Computed properties of InAu2Sb3 (Imm2)

This crystal was modelled from InGa2Sb3 (Imm2; itself made from GaSb by substitution) by replacing Ga by Au.

How was it computed?
PBE: plane-wave DFT (GPAW), gave the structure
PET-MAD-S 1.6: machine-learned potential, relaxed for itself

Computing times, on virtual CPUs of a shared server
Method | k-points | One run
PBE (GPAW) | 9×9×9 | 5.7 min on 8 CPUs
TPSS (VASP) | 9×9×9 | not given
PET-MAD-S 1.6 | n/a | 1.1 s on 1 CPU
One run is the wall time to compute the 6-atom cell from scratch, at fixed geometry with those k-points, plus any analysis of its bands, orbitals and charges, which differs between methods.

The cell's proportions changed by 70% as it relaxed. The density of states is a broadened average over interpolated bands, and can be 20% or more from the value at the Fermi level itself.

Where are the atoms?
The crystal is orthorhombic (Imm2). Its primitive cell in extended XYZ format, in Å:
6
Lattice="-4.3903 0 0 0 0 -7.9637 2.1952 -4.9624 -3.9818" pbc="T T T"
Au 0 -2.694 -7.951
Au -2.195 -2.268 -3.97
In 0 0 -0.569
Sb -2.195 -3.456 -9.46
Sb 0 -1.507 -5.479
Sb -2.195 0 -2.434

What does the calculation predict?
Formation energy (eV/atom): PBE gives −0.022, PET-MAD-S 1.6 gives −0.009
Volume per atom (Å³): PBE gives 28.92, PET-MAD-S 1.6 gives 28.04
Bulk modulus (GPa): PET-MAD-S 1.6 gives 61
Density of states at E_F (states/eV per atom): PBE gives 0.47

It has no band gap in PBE.

What is known of its stability?
At 0 K, PET-MAD-S 1.6 finds no imaginary vibration in a supercell of 24 atoms.